Relaxed structures: Ta3WN4

In Ta3WN4, one W atom in 4 was replaced by Mo or Bi. All runs used one cell of 32 atoms, in which the atoms and the lattice relaxed.

Ta3WN4 (P-6m2), relaxed in PBE (VASP):
{"group": "P-6m2", "cell": {"a": 2.94, "c": 11.542}, "sites": [["N", "2h", "1/3", "2/3", 0.126], ["N", "2h", "1/3", "2/3", 0.378], ["Ta", "1a", 0, 0, 0], ["Ta", "2g", 0, 0, 0.2516], ["W", "1b", 0, 0, 0.5]]}

Mo substituting for W in Ta3WN4 (P-6m2), 1 in 4, relaxed in PBE (VASP):
{"group": "P-6m2", "cell": {"a": 5.882, "c": 11.528}, "sites": [["Mo", "1b", 0, 0, 0.5], ["N", "2h", "1/3", "2/3", 0.1257], ["N", "2h", "1/3", "2/3", 0.3787], ["N", "6n", 0.3329, 0.1665, 0.1261], ["N", "6n", 0.3375, 0.1688, 0.3774], ["Ta", "1a", 0, 0, 0], ["Ta", "2g", 0, 0, 0.2529], ["Ta", "3j", 0.0001, 0.5001, 0], ["Ta", "6n", 0.5002, 0.0004, 0.2515], ["W", "3k", 0.0049, 0.5024, 0.5]]}

Bi substituting for W in Ta3WN4 (P-6m2), 1 in 4, relaxed in PBE (VASP):
{"group": "P-6m2", "cell": {"a": 5.94, "c": 11.684}, "sites": [["Bi", "1b", 0, 0, 0.5], ["N", "2h", "1/3", "2/3", 0.1244], ["N", "2h", "1/3", "2/3", 0.3819], ["N", "6n", 0.3346, 0.1673, 0.1235], ["N", "6n", 0.3537, 0.1769, 0.3651], ["Ta", "1a", 0, 0, 0], ["Ta", "2g", 0, 0, 0.2475], ["Ta", "3j", 0.0009, 0.5005, 0], ["Ta", "6n", 0.5021, 0.0041, 0.2478], ["W", "3k", 0.0012, 0.5006, 0.5]]}
